Relaxed structures: NbWSe2Te2

One point defect at a time was put into NbWSe2Te2: Te-on-Nb antisite; W-on-Te antisite (next to 3 W); Se-on-W antisite. The perfect cell has 24 atoms. Its lattice was held, and the atoms relaxed.

A neutral Te-on-Nb antisite in NbWSe2Te2 (P3m1), 24-atom cell, relaxed in rev-vdW-DF2 (VASP):
24
Lattice="3.4836 -6.0338 0 -6.9672 0 0 0 0 -13.5315" pbc="T T T"
Se -0.006 -6.027 -11.989
Se -1.755 -3.015 -11.993
Se 1.724 -3.007 -11.967
Se -0.001 -0.008 -11.979
W -1.747 -5.021 -10.384
W 1.737 -5.027 -10.382
W -3.488 -2.003 -10.384
W -0.025 -2.017 -10.38
Te -0.006 -6.024 -8.528
Te -1.761 -3.013 -8.517
Te 1.73 -3.006 -8.534
Te -0.001 -0.011 -8.539
Te 2.031 -4.908 -5.4
Te -1.916 -4.972 -5.207
Te -3.632 -1.929 -5.142
Te -0.068 -2.056 -5.049
Nb 1.706 -3.176 -3.193
Nb -1.892 -3.017 -3.169
Nb 3.388 -5.989 -3.146
Te -2.945 -0.1 -2.903
Se -1.877 -4.994 -1.551
Se -0.056 -2.068 -1.578
Se -3.636 -2.239 -1.387
Se 1.977 -4.85 -1.148

A neutral W-on-Te antisite (next to 3 W) in NbWSe2Te2 (P3m1), 24-atom cell, relaxed in rev-vdW-DF2 (VASP):
{"group": "P3m1", "cell": {"a": 6.967, "c": 13.531}, "sites": [["Nb", "1c", "2/3", "1/3", 0.2352], ["Nb", "3d", 0.1722, 0.3445, 0.2375], ["Se", "1a", 0, 0, 0.1203], ["Se", "1c", "2/3", "1/3", 0.8931], ["Se", "3d", 0.1668, 0.3335, 0.878], ["Se", "3d", 0.5005, 0.001, 0.1148], ["Te", "1a", 0, 0, 0.3761], ["Te", "3d", 0.1652, 0.3305, 0.6239], ["Te", "3d", 0.5021, 0.0043, 0.3817], ["W", "1a", 0, 0, 0.7633], ["W", "1c", "2/3", "1/3", 0.6292], ["W", "3d", 0.5157, 0.0314, 0.7583]]}

A neutral Se-on-W antisite in NbWSe2Te2 (P3m1), 24-atom cell, relaxed in rev-vdW-DF2 (VASP):
{"group": "P3m1", "cell": {"a": 6.967, "c": 13.531}, "sites": [["Nb", "1c", "2/3", "1/3", 0.2305], ["Nb", "3d", 0.1616, 0.3231, 0.2315], ["Se", "1a", 0, 0, 0.1066], ["Se", "1a", 0, 0, 0.8141], ["Se", "1c", "2/3", "1/3", 0.8764], ["Se", "3d", 0.0024, 0.5012, 0.1123], ["Se", "3d", 0.1846, 0.3692, 0.8914], ["Te", "1a", 0, 0, 0.3782], ["Te", "1c", "2/3", "1/3", 0.6262], ["Te", "3d", 0.1706, 0.3412, 0.6197], ["Te", "3d", 0.5003, 0.0006, 0.3735], ["W", "3d", 0.0055, 0.5027, 0.7611]]}
